Relaxed structures: CsKSn2Cl6

In CsKSn2Cl6, every Sn atom was replaced by Ge or Pb. Each began in the structure of CsKSn2Cl6, and the atoms and the lattice relaxed within its symmetry.

CsKPb2Cl6 (P4/mmm), held on the lattice of CsKSn2Cl6, relaxed in PBEsol (VASP):
{"group": "P4/mmm", "cell": {"a": 5.487, "c": 11.014}, "sites": [["Cl", "1a", 0, 0, 0], ["Cl", "1b", 0, 0, 0.5], ["Cl", "4i", 0, 0.5, 0.24], ["Cs", "1d", 0.5, 0.5, 0.5], ["K", "1c", 0.5, 0.5, 0], ["Pb", "2g", 0, 0, 0.2481]]}
